Relaxed structures: Sr3PtGa3Ge2

Films of Sr3PtGa3Ge2 with (10-10) faces were cut to different thicknesses. Each has the bulk's composition, and bare surfaces. Indices refer to the conventional cell of the ordered crystal (P-62m). The in-plane lattice was held at the bulk's, and all atoms relaxed.

Sr3PtGa3Ge2 (P-62m), relaxed in r2SCAN:
{"group": "P-62m", "cell": {"a": 7.25, "c": 4.51}, "sites": [["Ga", "3g", 0, 0.7759, 0.5], ["Ge", "2d", "1/3", "2/3", 0.5], ["Pt", "1a", 0, 0, 0], ["Sr", "3f", 0, 0.4219, 0]]}

The (10-10) surface of Sr3PtGa3Ge2 (P-62m), 6.2 Å film, relaxed in PBEsol:
9
Lattice="7.1712 0 0 0 4.4691 0 0 0 18.243" pbc="T T F"
Sr 5.005 0 6.471
Ge 0.129 2.235 6.912
Ga 2.681 2.235 7.781
Sr 0.546 0 9.121
Pt 3.675 0 9.121
Ga 5.249 2.235 9.121
Ga 2.681 2.235 10.462
Ge 0.129 2.235 11.331
Sr 5.005 0 11.772

The (10-10) surface of Sr3PtGa3Ge2 (P-62m), 6.2 Å film, relaxed in r2SCAN:
9
Lattice="7.2498 0 0 0 4.5096 0 0 0 18.243" pbc="T T F"
Sr 5.102 0 6.453
Ge 0.243 2.255 6.802
Ga 2.657 2.255 7.768
Sr 0.524 0 9.121
Pt 3.698 0 9.121
Ga 5.149 2.255 9.121
Ga 2.657 2.255 10.475
Ge 0.243 2.255 11.441
Sr 5.102 0 11.79

The (10-10) surface of Sr3PtGa3Ge2 (P-62m), 12.4 Å film, relaxed in PBEsol:
18
Lattice="7.1712 0 0 0 4.4691 0 0 0 24.4535" pbc="T T F"
Sr 4.979 0 6.487
Ge 7.134 2.235 7.044
Ga 2.691 2.235 7.947
Ga 5.28 2.235 9.047
Sr 0.569 0 9.078
Pt 3.642 0 9.188
Ga 2.815 2.235 10.617
Ge 0.028 2.235 11.21
Sr 5.132 0 11.734
Sr 1.547 0 12.72
Ge 3.614 2.235 13.244
Ga 6.401 2.235 13.837
Pt 0.056 0 15.265
Sr 4.155 0 15.376
Ga 1.694 2.235 15.406
Ga 6.276 2.235 16.507
Ge 3.549 2.235 17.41
Sr 1.393 0 17.967

The (10-10) surface of Sr3PtGa3Ge2 (P-62m), 18.6 Å film, relaxed in PBEsol:
27
Lattice="7.1712 0 0 0 4.4691 0 0 0 30.664" pbc="T T F"
Sr 4.962 0 6.492
Ge 7.131 2.235 7.043
Ga 2.732 2.235 7.919
Sr 0.58 0 9.062
Ga 5.303 2.235 9.07
Pt 3.647 0 9.219
Ga 2.792 2.235 10.606
Ge 0.016 2.235 11.189
Sr 5.145 0 11.763
Sr 1.505 0 12.724
Ge 3.595 2.235 13.244
Ga 6.36 2.235 13.912
Sr 4.136 0 15.332
Pt 7.15 0 15.332
Ga 1.576 2.235 15.332
Ga 6.36 2.235 16.752
Ge 3.595 2.235 17.42
Sr 1.505 0 17.94
Sr 5.145 0 18.901
Ge 0.016 2.235 19.475
Ga 2.792 2.235 20.058
Pt 3.647 0 21.445
Sr 0.58 0 21.602
Ga 5.303 2.235 21.595
Ga 2.732 2.235 22.745
Ge 7.131 2.235 23.621
Sr 4.962 0 24.172
